Relaxed structures: Ti5Si3

The amount of Cu in Ti5Si3 was varied, by putting it in place of one Si atom in cells of 32 and 16 atoms. In each cell the atoms and the lattice relaxed.

Cu substituting for Si in Ti5Si3 (P63/mcm), 8.33% Cu, relaxed in r2SCAN:
{"group": "Amm2", "cell": {"a": 10.249, "b": 12.857, "c": 7.449}, "sites": [["Cu", "2a", 0, 0, 0.6067], ["Si", "2b", 0.5, 0, 0.6087], ["Si", "4c", 0.2471, 0, 0.3921], ["Si", "4d", 0, 0.1962, 0.1965], ["Si", "4e", 0.5, 0.1959, 0.1959], ["Si", "8f", 0.2492, 0.1957, 0.8041], ["Ti", "2a", 0, 0, 0.2438], ["Ti", "2b", 0.5, 0, 0.2501], ["Ti", "4c", 0.2507, 0, 0.7505], ["Ti", "4d", 0, 0.1235, 0.8773], ["Ti", "4e", 0.5, 0.1253, 0.8754], ["Ti", "8f", 0.1251, 0.1658, 0.5002], ["Ti", "8f", 0.2516, 0.1241, 0.1246], ["Ti", "8f", 0.3751, 0.1665, 0.4998]]}

Cu substituting for Si in Ti5Si3 (P63/mcm), 8.33% Cu, relaxed in PBEsol:
{"group": "Amm2", "cell": {"a": 10.159, "b": 12.785, "c": 7.406}, "sites": [["Cu", "2b", 0.5, 0, 0.6065], ["Si", "2a", 0, 0, 0.6081], ["Si", "4c", 0.2527, 0, 0.3925], ["Si", "4d", 0, 0.1963, 0.1962], ["Si", "4e", 0.5, 0.1967, 0.1968], ["Si", "8f", 0.2509, 0.196, 0.804], ["Ti", "2a", 0, 0, 0.2492], ["Ti", "2b", 0.5, 0, 0.2421], ["Ti", "4c", 0.2496, 0, 0.7512], ["Ti", "4d", 0, 0.1249, 0.8758], ["Ti", "4e", 0.5, 0.1232, 0.878], ["Ti", "8f", 0.1252, 0.1665, 0.4998], ["Ti", "8f", 0.2487, 0.1237, 0.1242], ["Ti", "8f", 0.3751, 0.1656, 0.5003]]}

Cu substituting for Si in Ti5Si3 (P63/mcm), 8.33% Cu, relaxed in HSE06:
{"group": "Amm2", "cell": {"a": 10.228, "b": 12.799, "c": 7.417}, "sites": [["Cu", "2b", 0.5, 0, 0.6074], ["Si", "2a", 0, 0, 0.6088], ["Si", "4c", 0.2528, 0, 0.3919], ["Si", "4d", 0, 0.1958, 0.1959], ["Si", "4e", 0.5, 0.1963, 0.1965], ["Si", "8f", 0.2508, 0.1955, 0.804], ["Ti", "2a", 0, 0, 0.2494], ["Ti", "2b", 0.5, 0, 0.2424], ["Ti", "4c", 0.2479, 0, 0.752], ["Ti", "4d", 0, 0.1253, 0.8756], ["Ti", "4e", 0.5, 0.1234, 0.8783], ["Ti", "8f", 0.1245, 0.1666, 0.4997], ["Ti", "8f", 0.2478, 0.1239, 0.1244], ["Ti", "8f", 0.3743, 0.1659, 0.4998]]}

Cu substituting for Si in Ti5Si3 (P63/mcm), 16.7% Cu, relaxed in r2SCAN:
16
Lattice="0 0 -5.1362 3.728 -6.4068 0 -3.728 -6.4068 0" pbc="T T T"
Ti -0.908 -11.234 -3.852
Ti -1.915 -6.407 -3.852
Cu 0.802 -6.407 -3.852
Si -2.263 -3.889 -3.852
Si 1.465 -2.518 -3.852
Ti -0.908 -1.579 -3.852
Ti 0.001 -8.526 -2.567
Ti 0.001 -4.287 -2.567
Ti -2.804 -7.979 -1.284
Si -0.807 -6.407 -1.284
Ti 1.869 -6.407 -1.284
Ti -2.804 -4.834 -1.284
Si 2.271 -3.903 -1.284
Si -1.458 -2.504 -1.284
Ti 0.001 -8.526 -0.001
Ti 0.001 -4.287 -0.001

Cu substituting for Si in Ti5Si3 (P63/mcm), 16.7% Cu, relaxed in PBEsol:
16
Lattice="0 0 -5.0862 3.7072 -6.3742 0 -3.7072 -6.3742 0" pbc="T T T"
Ti -0.899 -11.181 -3.815
Si 1.46 -10.237 -3.815
Ti -1.917 -6.374 -3.815
Cu 0.793 -6.374 -3.815
Si 1.46 -2.511 -3.815
Ti -0.899 -1.568 -3.815
Ti 0.002 -8.481 -2.542
Ti 0.002 -4.268 -2.542
Si -1.45 -10.252 -1.272
Ti -2.791 -7.934 -1.272
Si -0.8 -6.374 -1.272
Ti 1.861 -6.374 -1.272
Ti -2.791 -4.815 -1.272
Si -1.45 -2.497 -1.272
Ti 0.002 -8.481 -0.001
Ti 0.002 -4.268 -0.001

Cu substituting for Si in Ti5Si3 (P63/mcm), 16.7% Cu, relaxed in HSE06:
16
Lattice="0 0 -5.1278 3.7155 -6.3783 0 -3.7155 -6.3783 0" pbc="T T T"
Ti -0.895 -11.187 -3.846
Si -2.256 -8.883 -3.846
Ti -1.921 -6.378 -3.846
Cu 0.803 -6.378 -3.846
Si -2.256 -3.874 -3.846
Ti -0.895 -1.57 -3.846
Ti -0.004 -8.492 -2.562
Ti -0.004 -4.265 -2.562
Si 2.262 -8.863 -1.282
Ti -2.796 -7.939 -1.282
Si -0.81 -6.378 -1.282
Ti 1.882 -6.378 -1.282
Ti -2.796 -4.817 -1.282
Si 2.262 -3.893 -1.282
Ti -0.004 -8.492 -0.002
Ti -0.004 -4.265 -0.002
